Crystal record: CdPb2Ge2 (I41/amd)

CdPb2Ge2 was built from AgIn2Ge2 (I41/amd; itself made from Li2AgSn2 by substitution) by replacing Ag by Cd, then replacing In by Pb.

How was it computed?
Structure relaxed by PBE in the program GPAW.

Computing times, on virtual CPUs of a shared server
Method | k-points | One run
PBE (GPAW) | 7×7×7 | 4.2 min on 8 CPUs
r2SCAN (VASP) | 7×7×7 | not given
One run is the wall time to compute the 10-atom cell from scratch, at fixed geometry with those k-points, plus any analysis of its bands, orbitals and charges, which differs between methods.

A machine-learned potential finds that this structure, once disturbed, distorts and gains at least 98 meV per atom. The density of states is a broadened average over interpolated bands, and can be 20% or more from the value at the Fermi level itself.

What does the calculation predict?
Formation energy (eV/atom): PBE gives 0.259
Volume per atom (Å³): PBE gives 27.52
Density of states at E_F (states/eV per atom): PBE gives 0.52

It has no band gap in PBE, and the states at the Fermi level are mainly Pb p and Ge p. The machine-learned potential PET-OMAD-S has no result, as it relaxes the parent to another structure.

What is known of its stability?
In PBE it is unstable against its elements.

Where are the atoms?
The crystal is tetragonal (I41/amd). Its primitive cell in POSCAR format:
CdPb2Ge2
1.0
0 -5.2509 0
-5.2509 0 0
2.6254 -2.6254 -9.9829
Ge Cd Pb
4 2 4
Direct
0.8443 0.1557 0.3113
0.5943 0.9057 0.8113
0.9057 0.5943 0.1887
0.1557 0.8443 0.6887
0.25 0.25 0.5
0.5 0.5 0
0.3212 0.6788 0.3577
0.0712 0.4288 0.8577
0.4288 0.0712 0.1423
0.6788 0.3212 0.6423